Relaxed structures: Bi2WO6

In Bi2WO6, a fraction x of the W atoms was replaced by Mo. Every composition used one cell of 18 atoms with 2 of these sites, and the atoms and the lattice relaxed.

Bi2WO6 (Aea2), relaxed in r2SCAN (VASP):
{"group": "Aea2", "cell": {"a": 5.492, "b": 16.61, "c": 5.51}, "sites": [["Bi", "8b", 0.0239, 0.1733, 0.0031], ["O", "8b", 0.0779, 0.1076, 0.3965], ["O", "8b", 0.236, 0.2498, 0.7192], ["O", "8b", 0.2448, 0.4795, 0.1773], ["W", "4a", 0, 0, 0.4666]]}

Bi4MoWO12 (C2), relaxed in PBEsol (Quantum ESPRESSO):
{"group": "C2", "cell": {"a": 16.345, "b": 5.501, "c": 5.504, "beta": 90.09}, "sites": [["Bi", "4c", 0.1723, 0.9974, 0.0223], ["Bi", "4c", 0.1727, 0.4989, 0.478], ["Mo", "2a", 0, 0.4754, 0], ["O", "4c", 0.0236, 0.6801, 0.7585], ["O", "4c", 0.0241, 0.1793, 0.7409], ["O", "4c", 0.1058, 0.3933, 0.0853], ["O", "4c", 0.1071, 0.8925, 0.4147], ["O", "4c", 0.2482, 0.2215, 0.7599], ["O", "4c", 0.2484, 0.7217, 0.7412], ["W", "2b", 0, 0.9726, 0.5]]}

Bi2MoO6 (Aea2), relaxed in r2SCAN (VASP):
{"group": "Aea2", "cell": {"a": 5.566, "b": 16.322, "c": 5.573}, "sites": [["Bi", "8b", 0.0251, 0.1729, 0.0065], ["Mo", "4a", 0, 0, 0.478], ["O", "8b", 0.0874, 0.1053, 0.3888], ["O", "8b", 0.2352, 0.2503, 0.7196], ["O", "8b", 0.2372, 0.4748, 0.1754]]}
